Relaxed structures: PdCu4Ag

In PdCu4Ag, every Cu atom was replaced by Co, Ni or Au. Each began in the structure of PdCu4Ag, and the atoms and the lattice relaxed within its symmetry.

PdCu4Ag (F-43m), relaxed in r2SCAN (VASP):
{"group": "F-43m", "cell": {"a": 6.802}, "sites": [["Ag", "4c", 0.25, 0.25, 0.25], ["Cu", "16e", 0.1251, 0.1251, 0.6251], ["Pd", "4a", 0, 0, 0]]}

PdCu4Ag (F-43m), relaxed in PBEsol (VASP):
{"group": "F-43m", "cell": {"a": 6.758}, "sites": [["Ag", "4c", 0.25, 0.25, 0.25], ["Cu", "16e", 0.1251, 0.1251, 0.6251], ["Pd", "4a", 0, 0, 0]]}

PdCu4Ag (F-43m), relaxed in LDA (SIESTA):
{"group": "F-43m", "cell": {"a": 6.683}, "sites": [["Ag", "4c", 0.25, 0.25, 0.25], ["Cu", "16e", 0.1251, 0.1251, 0.6251], ["Pd", "4a", 0, 0, 0]]}

PdCo4Ag (F-43m), spin-polarized, relaxed in PBEsol (VASP):
{"group": "F-43m", "cell": {"a": 6.663}, "sites": [["Ag", "4c", 0.25, 0.25, 0.25], ["Co", "16e", 0.1252, 0.1252, 0.6252], ["Pd", "4a", 0, 0, 0]]}

PdNi4Ag (F-43m), relaxed in PBEsol (VASP):
{"group": "F-43m", "cell": {"a": 6.621}, "sites": [["Ag", "4c", 0.25, 0.25, 0.25], ["Ni", "16e", 0.1252, 0.1252, 0.6252], ["Pd", "4a", 0, 0, 0]]}

PdAu4Ag (F-43m), unstable to distortion according to a learned potential, relaxed in PBEsol (VASP):
{"group": "F-43m", "cell": {"a": 7.546}, "sites": [["Ag", "4c", 0.25, 0.25, 0.25], ["Au", "16e", 0.125, 0.125, 0.625], ["Pd", "4a", 0, 0, 0]]}

PdAu4Ag (F-43m), unstable to distortion according to a learned potential, relaxed in LDA (SIESTA):
{"group": "F-43m", "cell": {"a": 7.518}, "sites": [["Ag", "4c", 0.25, 0.25, 0.25], ["Au", "16e", 0.125, 0.125, 0.625], ["Pd", "4a", 0, 0, 0]]}

PdNi4Ag (F-43m), held on the lattice of PdCu4Ag, spin-polarized, relaxed in r2SCAN (VASP):
{"group": "F-43m", "cell": {"a": 6.802}, "sites": [["Ag", "4c", 0.25, 0.25, 0.25], ["Ni", "16e", 0.1256, 0.1256, 0.6256], ["Pd", "4a", 0, 0, 0]]}

PdNi4Ag (F-43m), held on the lattice of PdCu4Ag, spin-polarized, relaxed in PBEsol (VASP):
{"group": "F-43m", "cell": {"a": 6.758}, "sites": [["Ag", "4c", 0.25, 0.25, 0.25], ["Ni", "16e", 0.1253, 0.1253, 0.6253], ["Pd", "4a", 0, 0, 0]]}
